Crystal record: ZrW3Al2C2 (P3m1)

ZrW3Al2C2 was derived from TiW3Al2C2 (P3m1; itself made from TiCr3Al2C2 by substitution) by replacing Ti by Zr.

How was it computed?
The geometry is from PBEsol (420 eV cutoff) under symmetry constraints. Values from the machine-learned potential PET-OMat-S follow a separate relaxation.

Computing times, on virtual CPUs of a shared Intel Xeon (Granite Rapids) server
Method | k-points | One run
PBEsol | 15×15×3 | 90 s on 1 CPU
r2SCAN | 15×15×3 | 53 s on 1 CPU
PET-OMat-S | n/a | under 1 s on 1 CPU
One run is the wall time to compute the 8-atom cell from scratch, at fixed geometry with those k-points, plus any analysis of its bands, orbitals and charges, which differs between methods.

The formation energy's elemental references include diamond-cubic C. The resistivity is only the part that phonons cause in a perfect, ordered crystal, by the Boltzmann equation with harmonic phonons and no thermal expansion. In tests, half of 39 compounds measured 1.2 to 2 times PBEsol's, in part from their defects. A third measured more, carbides often several times as much, and a few somewhat less. Spin-orbit coupling is left out, and can matter with W: in tests with Ta, W, Re, Ir and Pt, leaving it out put the resistivity 4 to 36% low. The mean over directions is the inverse of the mean conductivity, and is near a polycrystal's value.

What does the calculation predict?
Property | PBEsol | PET-OMat-S
Formation energy (eV/atom) | −0.226 | −0.208
Volume per atom (Å³) | 13.86 | 14.28
Resistivity from phonons at 300 K (mean over directions), in μΩ cm | 26.3 | n/a
Bulk modulus (GPa) | 198 | 179

It has no band gap in PBEsol, and the states at the Fermi level are mainly W d.

What is known of its stability?
At 0 K, PBEsol finds no imaginary vibration in a supercell of 144 atoms.

Where are the atoms?
The crystal is trigonal (P3m1). Its primitive cell in POSCAR format:
ZrW3Al2C2
1.0
3.0624 0 0
-1.5312 2.6521 0
0 0 13.652
C Al Zr W
2 2 1 3
Direct
0.3333 0.6667 0.487
0.3333 0.6667 0.0046
0 0 0.2458
0.6667 0.3333 0.7627
0 0 0.5872
0.6667 0.3333 0.4033
0.6667 0.3333 0.0905
0 0 0.9189